Relaxed structures: NbRu2Al

In NbRu2Al, one Nb atom in 8 was replaced by Li or Ca. All runs used one cell of 32 atoms, in which the atoms and the lattice relaxed.

Li substituting for Nb in NbRu2Al (Fm-3m), 1 in 8, relaxed in r2SCAN (our DFT code):
{"group": "Fm-3m", "cell": {"a": 12.258}, "sites": [["Al", "8c", 0.25, 0.25, 0.25], ["Al", "24e", 0, 0, 0.2465], ["Li", "4a", 0, 0, 0], ["Nb", "4b", 0, 0, 0.5], ["Nb", "24d", 0, 0.25, 0.25], ["Ru", "32f", 0.1243, 0.1243, 0.3757], ["Ru", "32f", 0.1253, 0.1253, 0.1253]]}

Li substituting for Nb in NbRu2Al (Fm-3m), 1 in 8, relaxed in PBEsol (our DFT code):
{"group": "Fm-3m", "cell": {"a": 12.202}, "sites": [["Al", "8c", 0.25, 0.25, 0.25], ["Al", "24e", 0, 0, 0.2465], ["Li", "4a", 0, 0, 0], ["Nb", "4b", 0, 0, 0.5], ["Nb", "24d", 0, 0.25, 0.25], ["Ru", "32f", 0.1243, 0.1243, 0.3757], ["Ru", "32f", 0.1253, 0.1253, 0.1253]]}

Li substituting for Nb in NbRu2Al (Fm-3m), 1 in 8, relaxed in r2SCAN+SOC (our DFT code):
{"group": "Fm-3m", "cell": {"a": 12.259}, "sites": [["Al", "8c", 0.25, 0.25, 0.25], ["Al", "24e", 0, 0, 0.2466], ["Li", "4a", 0, 0, 0], ["Nb", "4b", 0, 0, 0.5], ["Nb", "24d", 0, 0.25, 0.25], ["Ru", "32f", 0.1243, 0.1243, 0.3757], ["Ru", "32f", 0.1252, 0.1252, 0.1252]]}

Li substituting for Nb in NbRu2Al (Fm-3m), 1 in 8, relaxed in OFR2 (VASP):
{"group": "Fm-3m", "cell": {"a": 12.218}, "sites": [["Al", "8c", 0.25, 0.25, 0.25], ["Al", "24e", 0, 0, 0.2464], ["Li", "4a", 0, 0, 0], ["Nb", "4b", 0, 0, 0.5], ["Nb", "24d", 0, 0.25, 0.25], ["Ru", "32f", 0.1243, 0.1243, 0.3757], ["Ru", "32f", 0.1253, 0.1253, 0.1253]]}

Li substituting for Nb in NbRu2Al (Fm-3m), 1 in 8, relaxed in HSE06 (our DFT code):
{"group": "Fm-3m", "cell": {"a": 12.202}, "sites": [["Al", "8c", 0.25, 0.25, 0.25], ["Al", "24e", 0, 0, 0.2465], ["Li", "4a", 0, 0, 0], ["Nb", "4b", 0, 0, 0.5], ["Nb", "24d", 0, 0.25, 0.25], ["Ru", "32f", 0.1243, 0.1243, 0.3757], ["Ru", "32f", 0.1254, 0.1254, 0.1254]]}

Ca substituting for Nb in NbRu2Al (Fm-3m), 1 in 8, relaxed in r2SCAN (our DFT code):
{"group": "Fm-3m", "cell": {"a": 12.348}, "sites": [["Al", "8c", 0.25, 0.25, 0.25], ["Al", "24e", 0, 0, 0.2501], ["Ca", "4a", 0, 0, 0], ["Nb", "4b", 0, 0, 0.5], ["Nb", "24d", 0, 0.25, 0.25], ["Ru", "32f", 0.1243, 0.1243, 0.3757], ["Ru", "32f", 0.129, 0.129, 0.129]]}

Ca substituting for Nb in NbRu2Al (Fm-3m), 1 in 8, relaxed in PBEsol (our DFT code):
{"group": "Fm-3m", "cell": {"a": 12.288}, "sites": [["Al", "8c", 0.25, 0.25, 0.25], ["Al", "24e", 0, 0, 0.2498], ["Ca", "4a", 0, 0, 0], ["Nb", "4b", 0, 0, 0.5], ["Nb", "24d", 0, 0.25, 0.25], ["Ru", "32f", 0.1243, 0.1243, 0.3757], ["Ru", "32f", 0.1289, 0.1289, 0.1289]]}

Ca substituting for Nb in NbRu2Al (Fm-3m), 1 in 8, relaxed in r2SCAN+SOC (our DFT code):
{"group": "Fm-3m", "cell": {"a": 12.349}, "sites": [["Al", "8c", 0.25, 0.25, 0.25], ["Al", "24e", 0, 0, 0.2501], ["Ca", "4a", 0, 0, 0], ["Nb", "4b", 0, 0, 0.5], ["Nb", "24d", 0, 0.25, 0.25], ["Ru", "32f", 0.1243, 0.1243, 0.3757], ["Ru", "32f", 0.129, 0.129, 0.129]]}

Ca substituting for Nb in NbRu2Al (Fm-3m), 1 in 8, relaxed in OFR2 (VASP):
{"group": "Fm-3m", "cell": {"a": 12.306}, "sites": [["Al", "8c", 0.25, 0.25, 0.25], ["Al", "24e", 0, 0, 0.2498], ["Ca", "4a", 0, 0, 0], ["Nb", "4b", 0, 0, 0.5], ["Nb", "24d", 0, 0.25, 0.25], ["Ru", "32f", 0.1243, 0.1243, 0.3757], ["Ru", "32f", 0.129, 0.129, 0.129]]}

Ca substituting for Nb in NbRu2Al (Fm-3m), 1 in 8, relaxed in HSE06 (our DFT code):
{"group": "Fm-3m", "cell": {"a": 12.293}, "sites": [["Al", "8c", 0.25, 0.25, 0.25], ["Al", "24e", 0, 0, 0.2498], ["Ca", "4a", 0, 0, 0], ["Nb", "4b", 0, 0, 0.5], ["Nb", "24d", 0, 0.25, 0.25], ["Ru", "32f", 0.1243, 0.1243, 0.3757], ["Ru", "32f", 0.1292, 0.1292, 0.1292]]}
